Relaxed structures from a DFT study of Au on B's site in BN (P63/mmc)

They can include metastable forms and reference structures, such as a clean host or a free molecule. Learned potentials proposed many of the starting structures, and made any amorphous part.

A periodic cell (AuB99N100, atomic moments summing to 1.6 μB), relaxed in r2SCAN+rVV10:
200
Lattice="12.5026 0 0 6.2513 10.8276 0 0 0 13.0573" pbc="T T T"
N 11.162 0.67 1.295
B 9.975 1.444 1.417
B 17.49 10.082 1.406
N 8.728 0.719 1.468
N 9.989 2.893 1.518
N 11.241 5.081 1.522
B 16.25 7.93 1.537
N 6.249 9.369 1.502
N 8.77 9.361 1.522
N 16.238 9.365 1.457
B 7.516 10.077 1.544
B 14.995 10.102 1.491
N 3.772 0.718 1.591
N 6.252 0.72 1.595
B 5.008 1.444 1.612
B 7.491 1.446 1.551
N 5.002 2.888 1.642
N 7.496 2.889 1.585
B 6.249 3.61 1.622
B 8.745 3.611 1.565
B 11.235 3.637 1.562
N 3.752 5.054 1.631
N 6.25 5.052 1.631
N 8.747 5.055 1.592
N 13.759 5.075 1.579
B 5 5.773 1.614
B 7.499 5.773 1.607
B 9.994 5.784 1.559
B 12.502 5.784 1.56
B 15.007 5.78 1.592
N 4.999 7.213 1.571
N 7.501 7.214 1.587
N 10.004 7.22 1.577
N 12.503 7.225 1.582
N 15.001 7.219 1.577
B 6.25 7.934 1.553
B 8.756 7.93 1.558
B 11.253 7.942 1.58
B 13.752 7.941 1.576
N 11.258 9.382 1.591
N 13.75 9.383 1.567
B 10.009 10.101 1.567
B 12.503 10.105 1.585
N 1.365 0.644 1.676
B 2.519 1.444 1.657
N 2.507 2.892 1.707
N 12.492 3.032 1.716
B 3.751 3.61 1.661
B 13.763 3.627 1.665
Au 12.27 1.298 2.914
B 6.251 0.72 4.905
N 5.002 1.443 4.918
N 7.5 1.443 4.93
B 5.002 2.887 4.92
B 7.5 2.887 4.929
N 3.751 3.609 4.945
N 6.251 3.608 4.906
B 3.751 5.053 4.918
B 6.251 5.052 4.902
B 8.751 5.054 4.925
N 5.001 5.774 4.903
N 7.502 5.774 4.903
N 10.002 5.775 4.923
N 12.502 5.775 4.937
N 15.003 5.775 4.917
B 5 7.217 4.924
B 7.503 7.216 4.922
B 10.003 7.218 4.903
B 12.502 7.219 4.896
B 15.002 7.218 4.901
N 8.752 7.939 4.921
N 11.252 7.939 4.89
N 13.753 7.94 4.889
N 16.252 7.939 4.924
B 11.253 9.382 4.896
B 13.751 9.383 4.899
N 10.003 10.104 4.936
N 12.502 10.105 4.89
N 15.003 10.105 4.946
B 3.758 0.719 4.961
B 8.744 0.72 4.986
N 2.508 1.444 5.047
B 2.506 2.89 5.015
B 9.995 2.892 5.047
N 8.751 3.609 4.959
N 13.757 3.615 5.049
B 11.251 5.059 4.972
B 13.754 5.059 4.963
N 6.251 7.939 4.954
B 6.253 9.374 5.042
B 8.757 9.379 4.969
B 16.248 9.377 4.983
B 1.28 0.708 5.106
B 11.229 0.708 5.122
N 9.992 1.445 5.09
N 12.509 1.447 5.143
B 12.506 2.919 5.108
N 11.249 3.614 5.069
N 7.505 10.099 5.066
N 17.501 10.096 5.086
N 1.251 0.722 8.21
N 3.751 0.722 8.193
N 6.252 0.722 8.174
N 8.752 0.722 8.188
N 11.253 0.722 8.204
B 2.502 1.444 8.209
B 5.001 1.444 8.185
B 7.501 1.444 8.183
B 10.001 1.444 8.205
B 12.503 1.443 8.223
N 2.501 2.887 8.206
N 5.001 2.887 8.181
N 7.502 2.887 8.179
N 10.002 2.888 8.203
N 12.503 2.887 8.211
B 3.752 3.609 8.191
B 6.251 3.609 8.177
B 8.751 3.609 8.19
B 11.252 3.61 8.208
B 13.754 3.61 8.209
N 3.751 5.053 8.178
N 6.252 5.053 8.17
N 8.752 5.053 8.179
N 11.253 5.053 8.192
N 13.753 5.053 8.191
B 5.001 5.774 8.174
B 7.502 5.774 8.175
B 10.002 5.775 8.184
B 12.503 5.775 8.187
B 15.004 5.774 8.181
N 5.001 7.218 8.173
N 7.502 7.218 8.176
N 10.002 7.218 8.174
N 12.503 7.218 8.169
N 15.003 7.218 8.169
B 6.252 7.939 8.185
B 8.752 7.939 8.182
B 11.253 7.94 8.173
B 13.753 7.94 8.169
B 16.253 7.939 8.177
N 6.252 9.383 8.198
N 8.752 9.383 8.191
N 11.253 9.384 8.171
N 13.753 9.384 8.167
N 16.253 9.383 8.184
B 7.502 10.104 8.206
B 10.003 10.105 8.188
B 12.503 10.105 8.172
B 15.003 10.105 8.182
B 17.503 10.104 8.201
B 1.249 0.723 11.422
B 3.751 0.722 11.43
B 6.253 0.722 11.408
B 8.754 0.723 11.384
B 11.257 0.724 11.399
N 2.502 1.444 11.435
N 5.002 1.444 11.425
N 7.502 1.444 11.394
N 10.003 1.444 11.382
N 12.505 1.444 11.388
B 2.501 2.887 11.44
B 5.002 2.887 11.43
B 7.503 2.888 11.407
B 10.004 2.887 11.402
B 12.504 2.884 11.423
N 3.752 3.609 11.436
N 6.252 3.609 11.419
N 8.753 3.609 11.403
N 11.254 3.609 11.412
N 13.754 3.609 11.434
B 3.752 5.052 11.424
B 6.253 5.053 11.416
B 8.753 5.052 11.41
B 11.254 5.051 11.415
B 13.754 5.051 11.425
N 5.002 5.774 11.413
N 7.503 5.774 11.41
N 10.003 5.774 11.408
N 12.504 5.774 11.413
N 15.005 5.774 11.416
B 5.003 7.218 11.398
B 7.503 7.218 11.405
B 10.003 7.218 11.409
B 12.504 7.218 11.407
B 15.005 7.218 11.4
N 6.253 7.939 11.393
N 8.753 7.94 11.406
N 11.253 7.94 11.406
N 13.754 7.94 11.397
N 16.255 7.939 11.385
B 6.253 9.385 11.395
B 8.752 9.384 11.414
B 11.253 9.384 11.41
B 13.755 9.384 11.392
B 16.256 9.384 11.379
N 7.503 10.105 11.409
N 10.003 10.106 11.417
N 12.504 10.105 11.402
N 15.004 10.105 11.377
N 17.505 10.105 11.377

A periodic cell (AuB99N100, charge -2), relaxed in r2SCAN+rVV10:
200
Lattice="12.5026 0 0 6.2513 10.8276 0 0 0 13.0573" pbc="T T T"
N 12.494 3.153 0.621
B 11.271 3.64 1.202
B 13.715 3.64 1.204
N 1.328 0.672 1.401
N 11.155 0.671 1.397
B 2.495 1.42 1.397
B 9.987 1.421 1.395
N 2.477 2.893 1.353
N 10.005 2.894 1.35
N 3.77 0.71 1.491
N 8.713 0.713 1.493
B 3.72 3.595 1.521
B 8.762 3.595 1.525
N 8.766 9.348 1.511
N 16.219 9.349 1.505
N 6.242 9.369 1.504
B 7.518 10.106 1.455
B 10 10.094 1.547
B 14.985 10.096 1.543
B 17.468 10.104 1.451
N 6.241 0.713 1.604
B 4.996 1.433 1.557
B 7.486 1.435 1.558
N 4.988 2.88 1.582
N 7.494 2.882 1.583
B 6.24 3.6 1.603
N 3.738 5.042 1.606
N 6.242 5.045 1.618
N 8.745 5.042 1.618
N 11.245 5.042 1.647
N 13.742 5.043 1.644
B 4.987 5.765 1.613
B 7.495 5.765 1.621
N 4.989 7.205 1.603
N 7.495 7.205 1.615
B 6.242 7.943 1.573
B 8.752 7.922 1.606
B 16.234 7.921 1.591
N 11.251 9.37 1.641
N 13.736 9.37 1.635
B 12.493 10.098 1.625
B 10 5.755 1.674
B 12.493 5.764 1.665
B 14.986 5.757 1.661
N 9.999 7.199 1.698
N 12.492 7.21 1.718
N 14.985 7.201 1.673
B 11.243 7.928 1.686
B 13.741 7.929 1.676
Au 12.483 1.274 2.944
B 3.756 0.728 4.928
B 6.253 0.726 4.89
B 8.75 0.728 4.925
B 11.241 0.731 4.939
N 5.006 1.449 4.904
N 7.5 1.449 4.902
B 5.004 2.892 4.895
B 7.502 2.892 4.895
N 3.756 3.616 4.921
N 6.253 3.614 4.886
N 8.749 3.616 4.923
B 3.755 5.058 4.901
B 6.253 5.057 4.884
B 8.751 5.058 4.905
B 11.251 5.062 4.939
B 13.758 5.062 4.938
N 5.004 5.779 4.893
N 7.502 5.779 4.896
N 10.001 5.78 4.917
N 12.504 5.78 4.932
N 15.008 5.781 4.912
B 5.004 7.222 4.905
B 7.503 7.222 4.908
B 10.002 7.223 4.904
B 12.504 7.223 4.904
B 15.007 7.223 4.899
N 6.253 7.943 4.933
N 8.753 7.942 4.918
N 11.254 7.944 4.906
N 13.755 7.944 4.902
N 16.256 7.942 4.912
B 8.752 9.387 4.936
B 11.253 9.388 4.896
B 13.755 9.389 4.893
B 16.257 9.388 4.929
N 10.005 10.11 4.918
N 12.504 10.109 4.894
N 15.004 10.109 4.912
B 1.266 0.73 4.954
N 2.518 1.455 4.988
N 9.987 1.455 4.987
B 2.509 2.894 4.969
B 9.996 2.894 4.97
B 12.504 2.923 5.035
N 11.247 3.622 5.007
N 13.761 3.622 5.005
B 6.253 9.387 4.969
N 7.506 10.103 4.994
N 17.502 10.103 4.987
N 12.505 1.464 5.118
N 6.253 5.045 8.146
N 1.252 0.714 8.204
N 3.753 0.714 8.177
N 6.253 0.713 8.157
N 8.754 0.714 8.173
N 11.255 0.714 8.202
B 2.501 1.436 8.2
B 5.002 1.435 8.167
B 7.505 1.435 8.166
B 10.006 1.436 8.198
B 12.505 1.437 8.225
N 2.503 2.879 8.195
N 5.003 2.879 8.157
N 7.504 2.879 8.158
N 10.004 2.879 8.197
N 12.505 2.88 8.211
B 3.751 3.6 8.176
B 6.253 3.6 8.155
B 8.755 3.6 8.179
B 11.256 3.6 8.219
B 13.753 3.6 8.217
N 3.753 5.045 8.16
N 8.754 5.045 8.165
N 11.255 5.045 8.199
N 13.755 5.045 8.196
B 5.003 5.767 8.154
B 7.504 5.767 8.157
B 10.005 5.766 8.183
B 12.505 5.766 8.197
B 15.004 5.766 8.178
N 5.003 7.211 8.153
N 7.504 7.211 8.157
N 10.005 7.21 8.168
N 12.505 7.211 8.174
N 15.005 7.21 8.162
B 6.253 7.934 8.165
B 8.755 7.933 8.169
B 11.255 7.932 8.173
B 13.755 7.932 8.169
B 16.255 7.933 8.164
N 6.254 9.376 8.179
N 8.755 9.376 8.175
N 11.255 9.376 8.164
N 13.755 9.376 8.16
N 16.255 9.376 8.169
B 7.503 10.1 8.191
B 10.004 10.098 8.177
B 12.505 10.097 8.164
B 15.006 10.098 8.172
B 17.506 10.1 8.188
B 3.742 0.729 11.413
B 6.253 0.726 11.389
B 8.764 0.729 11.407
N 5.002 1.446 11.376
N 7.503 1.446 11.374
N 10.004 1.445 11.449
B 5 2.891 11.365
B 7.505 2.891 11.366
N 3.756 3.613 11.352
N 6.253 3.612 11.359
N 8.749 3.613 11.355
B 3.752 5.053 11.368
B 6.253 5.055 11.371
B 8.754 5.053 11.376
N 5.005 5.777 11.365
N 7.501 5.777 11.374
N 10 5.778 11.384
N 15.008 5.777 11.374
B 5.004 7.22 11.376
B 7.502 7.221 11.383
B 10.002 7.217 11.398
B 12.504 7.209 11.441
B 15.007 7.216 11.388
N 6.253 7.939 11.375
N 8.752 7.941 11.381
N 11.254 7.94 11.418
N 13.755 7.94 11.412
N 16.256 7.941 11.37
B 6.253 9.389 11.403
B 8.747 9.389 11.399
B 11.252 9.385 11.412
B 13.758 9.385 11.407
B 16.262 9.389 11.39
N 7.501 10.105 11.402
N 10.003 10.107 11.397
N 12.504 10.107 11.405
N 15.006 10.107 11.389
N 17.507 10.105 11.396
B 1.23 0.734 11.526
B 11.276 0.733 11.522
N 2.502 1.445 11.456
B 2.489 2.896 11.456
B 10.016 2.896 11.452
N 11.238 3.614 11.547
B 11.25 5.033 11.469
B 13.758 5.033 11.468
N 12.504 5.772 11.48
N 12.504 1.435 11.626
N 13.77 3.615 11.555
B 12.501 2.895 12.074

A periodic cell (AuB99N100, charge -1, atomic moments summing to 0.8 μB), relaxed in r2SCAN+rVV10:
200
Lattice="12.5026 0 0 6.2513 10.8276 0 0 0 13.0573" pbc="T T T"
Au 12.685 1.28 0.351
N 6.253 0.717 1.634
B 7.491 1.444 1.649
N 7.493 2.89 1.622
N 9.983 2.895 1.613
N 12.492 3.01 1.633
B 6.247 3.611 1.635
B 8.747 3.611 1.616
N 6.249 5.056 1.634
N 8.745 5.058 1.621
B 7.498 5.78 1.637
N 10.007 7.217 1.64
B 11.257 7.937 1.649
N 11.264 9.376 1.644
B 12.507 10.102 1.646
N 3.788 0.712 1.724
N 8.72 0.72 1.701
B 5.011 1.44 1.663
B 9.982 1.439 1.689
N 5.004 2.887 1.661
B 3.745 3.603 1.703
B 11.24 3.622 1.652
B 13.756 3.611 1.738
N 3.753 5.053 1.685
N 11.24 5.076 1.697
B 4.999 5.778 1.665
B 9.997 5.781 1.652
B 12.502 5.776 1.706
B 15.006 5.777 1.717
N 5.002 7.219 1.694
N 7.503 7.219 1.671
N 12.506 7.219 1.668
N 15.003 7.218 1.701
B 8.759 7.934 1.675
B 13.754 7.938 1.68
B 16.252 7.937 1.724
B 6.254 7.953 1.723
N 8.778 9.358 1.739
N 13.752 9.379 1.667
B 10.015 10.098 1.703
B 14.999 10.104 1.713
N 11.147 0.683 1.751
N 2.512 2.882 1.772
N 13.76 5.07 1.752
N 6.26 9.38 1.815
N 16.24 9.368 1.767
B 17.496 10.111 1.797
B 2.52 1.409 1.851
B 7.54 10.11 1.875
N 1.35 0.67 2.048
B 1.246 0.725 4.892
B 3.748 0.724 4.918
B 6.251 0.724 4.903
B 8.755 0.724 4.895
B 11.257 0.725 4.897
N 2.502 1.445 4.933
N 5.001 1.445 4.917
N 7.502 1.445 4.901
N 10.002 1.445 4.903
N 12.501 1.445 4.938
B 2.499 2.886 4.917
B 5.001 2.888 4.912
B 7.502 2.888 4.895
B 10.004 2.887 4.89
B 12.503 2.883 4.899
N 3.752 3.61 4.927
N 6.252 3.61 4.908
N 8.752 3.61 4.895
N 11.252 3.61 4.901
N 13.753 3.61 4.919
B 3.751 5.053 4.92
B 6.252 5.054 4.908
B 8.752 5.053 4.896
B 11.253 5.051 4.898
B 13.753 5.051 4.912
N 5.002 5.775 4.922
N 7.502 5.775 4.909
N 10.002 5.775 4.904
N 12.503 5.775 4.914
N 15.004 5.775 4.925
B 5.002 7.22 4.921
B 7.501 7.22 4.915
B 10.001 7.219 4.906
B 12.503 7.218 4.908
B 15.004 7.219 4.918
N 6.252 7.94 4.931
N 8.752 7.941 4.92
N 11.252 7.941 4.909
N 13.753 7.941 4.917
N 16.254 7.941 4.927
B 6.252 9.387 4.92
B 8.749 9.386 4.918
B 11.251 9.386 4.907
B 13.754 9.385 4.907
B 16.256 9.387 4.914
N 7.502 10.105 4.935
N 10.002 10.106 4.92
N 12.502 10.107 4.908
N 15.003 10.107 4.914
N 17.504 10.106 4.923
N 1.251 0.722 8.123
N 3.752 0.722 8.134
N 6.252 0.722 8.144
N 8.752 0.722 8.132
N 11.252 0.722 8.122
B 2.501 1.443 8.127
B 5.001 1.443 8.14
B 7.502 1.444 8.138
B 10.002 1.444 8.122
B 12.504 1.443 8.113
N 2.501 2.888 8.128
N 5.001 2.888 8.144
N 7.502 2.888 8.141
N 10.002 2.888 8.123
N 12.503 2.888 8.121
B 3.751 3.609 8.139
B 6.251 3.609 8.146
B 8.752 3.609 8.134
B 11.252 3.61 8.121
B 13.754 3.609 8.125
N 3.751 5.053 8.148
N 8.752 5.053 8.141
N 11.253 5.053 8.132
N 13.753 5.054 8.136
B 5.001 5.775 8.149
B 7.502 5.775 8.146
B 10.002 5.775 8.138
B 12.503 5.775 8.137
B 15.003 5.775 8.144
N 5.001 7.219 8.148
N 7.502 7.219 8.145
N 10.003 7.219 8.145
N 12.503 7.219 8.148
B 6.252 7.941 8.139
B 8.752 7.941 8.14
B 11.253 7.941 8.146
B 13.753 7.94 8.149
B 16.253 7.941 8.144
N 6.252 9.384 8.129
N 8.753 9.384 8.135
N 11.253 9.384 8.147
N 13.753 9.384 8.148
N 16.253 9.384 8.136
B 7.502 10.106 8.127
B 10.002 10.106 8.137
B 12.503 10.106 8.146
B 15.003 10.106 8.137
B 17.504 10.105 8.126
N 6.252 5.053 8.151
N 15.003 7.219 8.15
N 12.496 1.448 11.201
B 11.231 0.713 11.271
N 2.518 1.449 11.285
N 9.993 1.446 11.296
B 2.51 2.887 11.317
B 9.998 2.89 11.328
B 12.501 2.912 11.265
N 11.247 3.616 11.296
N 13.758 3.614 11.293
B 6.256 9.377 11.317
N 7.506 10.09 11.286
N 17.502 10.099 11.293
B 1.266 0.716 11.355
B 3.757 0.723 11.361
B 6.252 0.722 11.417
B 8.747 0.721 11.373
N 5.006 1.445 11.393
N 7.501 1.444 11.404
B 5.004 2.888 11.402
B 7.501 2.888 11.407
N 3.755 3.612 11.376
N 6.253 3.61 11.418
N 8.751 3.61 11.382
B 3.753 5.053 11.412
B 6.252 5.053 11.426
B 8.752 5.053 11.408
B 11.251 5.058 11.372
B 13.755 5.055 11.375
N 5.002 5.775 11.425
N 7.502 5.774 11.419
N 10.002 5.775 11.404
N 12.503 5.775 11.395
N 15.005 5.775 11.413
B 5.002 7.217 11.412
B 7.503 7.217 11.403
B 10.003 7.218 11.418
B 12.503 7.219 11.429
B 15.003 7.218 11.431
N 6.252 7.937 11.376
N 8.753 7.936 11.395
N 11.253 7.94 11.427
N 13.753 7.94 11.435
N 16.253 7.939 11.413
B 8.754 9.38 11.362
B 11.252 9.384 11.424
B 13.753 9.384 11.43
B 16.253 9.381 11.376
N 10.005 10.105 11.387
N 12.504 10.105 11.427
N 15.003 10.105 11.396

A periodic cell (AuB99N100, charge +1, atomic moments summing to 0.8 μB), relaxed in r2SCAN+rVV10:
200
Lattice="12.5026 0 0 6.2513 10.8276 0 0 0 13.0573" pbc="T T T"
Au 12.503 1.859 0.35
N 1.429 0.662 1.336
N 11.076 0.669 1.268
N 6.253 9.391 1.45
B 7.517 10.087 1.47
B 17.496 10.093 1.45
B 2.558 1.447 1.638
B 9.947 1.452 1.602
N 6.251 5.057 1.636
B 7.497 5.78 1.644
N 5.004 7.223 1.614
N 7.5 7.222 1.603
B 6.252 7.944 1.559
B 8.755 7.933 1.632
N 8.767 9.371 1.613
N 16.245 9.379 1.62
N 3.787 0.711 1.725
N 6.254 0.715 1.703
N 8.722 0.714 1.715
B 5.019 1.444 1.713
B 7.487 1.446 1.709
N 2.517 2.892 1.737
N 5.008 2.888 1.681
N 7.496 2.889 1.673
N 9.986 2.894 1.711
B 3.766 3.616 1.714
B 6.251 3.614 1.663
B 8.737 3.618 1.698
N 3.758 5.057 1.709
N 8.745 5.058 1.693
B 5.006 5.78 1.653
B 9.991 5.78 1.74
N 10.003 7.215 1.68
N 12.505 7.211 1.727
N 15.006 7.218 1.707
B 11.255 7.933 1.695
B 13.754 7.934 1.708
B 16.256 7.937 1.652
N 11.26 9.373 1.678
N 13.75 9.374 1.688
B 10.016 10.094 1.672
B 12.504 10.098 1.696
B 14.993 10.097 1.674
N 11.242 5.065 1.839
N 13.763 5.064 1.849
B 12.503 5.777 1.819
B 15.016 5.781 1.759
B 11.219 3.629 1.863
B 13.786 3.627 1.878
N 12.5 2.967 1.975
B 1.251 0.724 4.908
B 3.753 0.723 4.911
B 6.253 0.723 4.914
B 8.754 0.723 4.902
B 11.256 0.724 4.903
N 2.502 1.445 4.915
N 5.003 1.445 4.916
N 7.503 1.445 4.909
N 10.004 1.445 4.902
N 12.504 1.444 4.934
B 2.503 2.888 4.934
B 5.003 2.889 4.92
B 7.503 2.889 4.913
B 10.003 2.888 4.921
B 12.504 2.885 4.936
N 3.753 3.611 4.929
N 6.253 3.611 4.912
N 8.753 3.611 4.915
N 11.254 3.61 4.938
N 13.755 3.61 4.946
B 3.753 5.055 4.928
B 6.253 5.055 4.908
B 8.753 5.055 4.918
B 11.253 5.055 4.944
N 5.003 5.776 4.909
N 7.503 5.776 4.903
N 10.004 5.776 4.928
N 12.504 5.776 4.948
N 15.005 5.776 4.938
B 5.003 7.22 4.897
B 7.503 7.22 4.894
B 10.004 7.22 4.918
B 12.504 7.221 4.936
B 15.005 7.22 4.923
N 6.253 7.942 4.882
N 8.753 7.942 4.896
N 11.254 7.942 4.922
N 13.754 7.942 4.925
N 16.255 7.942 4.899
B 6.253 9.386 4.881
B 8.753 9.386 4.893
B 11.254 9.386 4.915
B 13.755 9.386 4.915
B 16.255 9.386 4.893
N 7.503 10.107 4.883
N 10.004 10.107 4.905
N 12.504 10.107 4.915
N 15.005 10.107 4.901
N 17.505 10.108 4.881
B 13.755 5.055 4.95
N 1.251 0.722 8.119
N 3.751 0.722 8.131
N 6.252 0.722 8.144
N 8.752 0.722 8.126
N 11.253 0.722 8.115
B 2.503 1.443 8.12
B 5.002 1.444 8.137
B 7.501 1.444 8.134
B 10 1.444 8.114
B 12.503 1.442 8.105
N 2.501 2.888 8.133
N 5.001 2.888 8.146
N 7.502 2.888 8.141
N 10.002 2.888 8.126
N 12.503 2.887 8.136
B 3.753 3.61 8.139
B 6.252 3.61 8.144
B 8.75 3.61 8.132
B 11.251 3.611 8.124
B 13.755 3.611 8.128
N 3.751 5.053 8.15
N 6.252 5.053 8.149
N 8.752 5.053 8.143
N 11.252 5.053 8.14
N 13.753 5.053 8.146
B 5.002 5.775 8.144
B 7.501 5.775 8.141
B 10.001 5.775 8.139
B 12.503 5.776 8.143
B 15.004 5.775 8.145
N 5.001 7.218 8.138
N 7.502 7.218 8.136
N 10.002 7.218 8.146
N 15.004 7.218 8.15
B 6.252 7.939 8.124
B 8.752 7.939 8.132
B 11.252 7.94 8.147
B 13.753 7.94 8.148
B 16.254 7.939 8.134
N 6.252 9.383 8.112
N 8.752 9.384 8.125
N 11.253 9.384 8.147
N 13.753 9.384 8.146
N 16.254 9.384 8.124
B 7.502 10.103 8.11
B 10.003 10.105 8.13
B 12.503 10.106 8.143
B 15.003 10.105 8.129
B 17.503 10.103 8.109
N 12.503 7.218 8.154
B 1.285 0.692 11.209
B 11.215 0.693 11.198
N 9.994 1.441 11.241
N 12.501 1.427 11.232
B 12.499 2.914 11.186
B 3.762 0.717 11.345
B 8.741 0.717 11.335
N 2.507 1.44 11.259
B 2.515 2.883 11.3
B 9.987 2.885 11.275
N 11.248 3.611 11.263
N 13.752 3.606 11.297
B 6.251 9.374 11.285
B 8.761 9.376 11.345
B 16.244 9.376 11.339
N 7.506 10.095 11.261
N 17.498 10.095 11.253
B 6.252 0.721 11.412
N 5.002 1.444 11.399
N 7.5 1.444 11.393
B 5.005 2.886 11.397
B 7.498 2.887 11.39
N 3.749 3.607 11.381
N 6.251 3.609 11.415
N 8.752 3.608 11.364
B 3.751 5.054 11.406
B 6.251 5.053 11.413
B 8.751 5.055 11.393
B 11.249 5.065 11.358
B 13.754 5.065 11.376
N 4.999 5.774 11.416
N 7.502 5.774 11.412
N 10.003 5.775 11.405
N 12.502 5.773 11.403
N 15.001 5.774 11.42
B 4.999 7.217 11.39
B 7.503 7.217 11.388
B 10.004 7.22 11.417
B 12.503 7.224 11.432
B 15.001 7.22 11.423
N 6.251 7.939 11.361
N 8.754 7.938 11.395
N 11.253 7.941 11.435
N 13.752 7.94 11.438
N 16.251 7.938 11.395
B 11.256 9.384 11.42
B 13.75 9.384 11.42
N 10.004 10.105 11.379
N 12.503 10.107 11.429
N 15.001 10.105 11.374

A periodic cell (AuB47N48, charge -2), relaxed in r2SCAN+rVV10:
96
Lattice="3.7508 -6.4965 6.5286 -7.5016 0 6.5286 -5.001 -8.662 0" pbc="T T T"
B -1.268 -0.708 1.202
N -3.635 -7.989 1.341
N 0.016 -1.431 1.344
N -2.462 -5.764 1.493
B -3.741 -5.024 1.452
B 0.024 -2.859 1.536
B -1.228 -5.049 1.587
N -3.71 -3.573 1.602
N -1.217 -3.598 1.597
B -2.464 -2.864 1.635
N -2.469 -1.427 1.642
Au -4.851 -7.131 2.882
B -3.783 -12.27 4.95
N -5.04 -11.53 4.879
N -2.533 -11.536 4.943
B -7.544 -10.089 4.913
B -5.034 -10.096 4.929
B -2.529 -10.103 4.929
N -8.789 -9.363 4.902
N -1.281 -9.366 4.907
B -8.799 -7.918 4.899
B -3.77 -7.94 4.938
N -7.544 -7.199 4.94
B -7.542 -5.752 4.91
B -5.043 -5.74 4.93
N -6.297 -5.026 4.937
N -1.286 -5.031 4.918
B -6.293 -3.585 4.885
B -3.788 -3.588 4.921
B -1.284 -3.59 4.898
N -5.037 -2.867 4.894
N -2.538 -2.867 4.909
B -5.046 -1.419 4.902
N -6.291 -9.371 4.956
N -3.783 -9.383 4.96
B -6.311 -7.935 4.976
B -1.272 -7.921 4.954
N -2.524 -7.198 4.994
N -0.028 -7.198 4.978
B -2.529 -5.754 4.964
B -0.016 -5.745 4.974
N -3.781 -5.028 4.974
N 1.208 -5.024 5.045
N -5.043 -7.205 5.057
B 2.473 -5.763 5.538
N -2.722 -14.564 7.152
B -3.75 -13.749 7.739
N -1.227 -12.157 7.839
N -3.729 -12.279 7.886
B -2.458 -11.525 7.931
B -11.202 -9.374 7.922
B -9.963 -7.239 7.973
B -4.955 -11.561 8.086
N -9.954 -10.128 8.059
N -2.487 -10.073 8.108
B -8.716 -9.385 8.107
N -8.685 -7.941 8.072
B -4.963 -2.89 8.148
N -6.218 -12.269 8.176
B -7.465 -11.55 8.197
N -7.462 -10.107 8.176
N -4.966 -10.107 8.165
B -6.212 -9.386 8.194
B -3.723 -9.368 8.177
B -1.222 -9.373 8.17
N -6.208 -7.939 8.208
B -7.458 -7.214 8.159
B 0.028 -7.21 8.203
N -7.466 -5.768 8.171
N -4.973 -5.764 8.238
N 0.023 -5.768 8.181
B -6.225 -5.038 8.207
B -1.216 -5.05 8.235
N -6.223 -3.597 8.154
N -3.714 -3.611 8.213
N -3.725 -7.926 8.25
N -1.225 -7.929 8.26
B -4.969 -7.205 8.251
B -2.471 -7.21 8.273
N -2.472 -5.769 8.281
B -3.72 -5.049 8.26
N -6.286 -13.694 11.407
B -6.289 -12.254 11.397
N -7.532 -11.532 11.388
N -5.034 -11.531 11.38
B -7.533 -10.093 11.39
B -5.036 -10.086 11.37
N -6.284 -9.367 11.368
N -3.787 -9.368 11.373
B -7.555 -14.404 11.524
B -8.782 -12.277 11.522
B -6.265 -7.916 11.466
B -3.796 -7.914 11.456
N -5.029 -7.217 11.545
N -2.534 -7.199 11.462
N -8.776 -13.692 11.608
